Relaxed structures: ZrGeTe4

In ZrGeTe4, every Zr atom was replaced by Sn or Hf. Each began in the structure of ZrGeTe4, and the atoms and the lattice relaxed within its symmetry.

ZrGeTe4 (Cmc21), relaxed in r2SCAN (VASP):
{"group": "Cmc2_1", "cell": {"a": 4.029, "b": 16.763, "c": 11.152}, "sites": [["Ge", "4a", 0, 0.2288, 0.0344], ["Te", "4a", 0, 0.0258, 0.7571], ["Te", "4a", 0, 0.1037, 0.5415], ["Te", "4a", 0, 0.2762, 0.8029], ["Te", "4a", 0, 0.3754, 0.4994], ["Zr", "4a", 0, 0.3445, 0.2257]]}

SnGeTe4 (Cmc21), relaxed in r2SCAN (VASP):
{"group": "Cmc2_1", "cell": {"a": 4.196, "b": 15.889, "c": 11.902}, "sites": [["Ge", "4a", 0, 0.2979, 0.0184], ["Sn", "4a", 0, 0.3019, 0.2674], ["Te", "4a", 0, 0.0599, 0.7508], ["Te", "4a", 0, 0.0694, 0.5238], ["Te", "4a", 0, 0.3278, 0.5065], ["Te", "4a", 0, 0.3322, 0.7942]]}

SnGeTe4 (Cmc21), relaxed in PBE (VASP):
{"group": "Cmc2_1", "cell": {"a": 4.223, "b": 15.807, "c": 11.933}, "sites": [["Ge", "4a", 0, 0.2968, 0.0174], ["Sn", "4a", 0, 0.3028, 0.2687], ["Te", "4a", 0, 0.056, 0.751], ["Te", "4a", 0, 0.0674, 0.522], ["Te", "4a", 0, 0.3306, 0.5094], ["Te", "4a", 0, 0.335, 0.7925]]}

HfGeTe4 (Cmc21), relaxed in r2SCAN (VASP):
{"group": "Cmc2_1", "cell": {"a": 4.013, "b": 16.732, "c": 11.093}, "sites": [["Ge", "4a", 0, 0.2289, 0.0364], ["Hf", "4a", 0, 0.3441, 0.2258], ["Te", "4a", 0, 0.0272, 0.7575], ["Te", "4a", 0, 0.1052, 0.5406], ["Te", "4a", 0, 0.2748, 0.8024], ["Te", "4a", 0, 0.3754, 0.4983]]}

HfGeTe4 (Cmc21), relaxed in PBE (VASP):
{"group": "Cmc2_1", "cell": {"a": 4.019, "b": 17.161, "c": 11.093}, "sites": [["Ge", "4a", 0, 0.2295, 0.0374], ["Hf", "4a", 0, 0.3427, 0.2264], ["Te", "4a", 0, 0.0319, 0.7588], ["Te", "4a", 0, 0.1085, 0.5394], ["Te", "4a", 0, 0.2744, 0.8004], ["Te", "4a", 0, 0.3739, 0.4986]]}
